Relaxed structures: ScAlN2

In ScAlN2, every N atom was replaced by P or As. Each began in the structure of ScAlN2, and the atoms and the lattice relaxed within its symmetry.

ScAlP2 (P3m1), relaxed in PBEsol (VASP):
{"group": "P3m1", "cell": {"a": 4.002, "c": 6.616}, "sites": [["Al", "1a", 0, 0, 0.5031], ["P", "1a", 0, 0, 0.8609], ["P", "1c", "2/3", "1/3", 0.3938], ["Sc", "1c", "2/3", "1/3", 0.0021]]}

ScAlP2 (P3m1), relaxed in LDA (CP2K):
{"group": "P3m1", "cell": {"a": 3.968, "c": 6.566}, "sites": [["Al", "1a", 0, 0, 0.5032], ["P", "1a", 0, 0, 0.8612], ["P", "1c", "2/3", "1/3", 0.3934], ["Sc", "1c", "2/3", "1/3", 0.0022]]}

ScAlAs2 (P3m1), relaxed in PBEsol (VASP):
{"group": "P3m1", "cell": {"a": 4.132, "c": 6.872}, "sites": [["Al", "1a", 0, 0, 0.5045], ["As", "1a", 0, 0, 0.8622], ["As", "1c", "2/3", "1/3", 0.3908], ["Sc", "1c", "2/3", "1/3", 0.0025]]}

ScAlAs2 (P3m1), relaxed in LDA (CP2K):
{"group": "P3m1", "cell": {"a": 4.098, "c": 6.796}, "sites": [["Al", "1a", 0, 0, 0.5044], ["As", "1a", 0, 0, 0.8632], ["As", "1c", "2/3", "1/3", 0.3905], ["Sc", "1c", "2/3", "1/3", 0.0019]]}
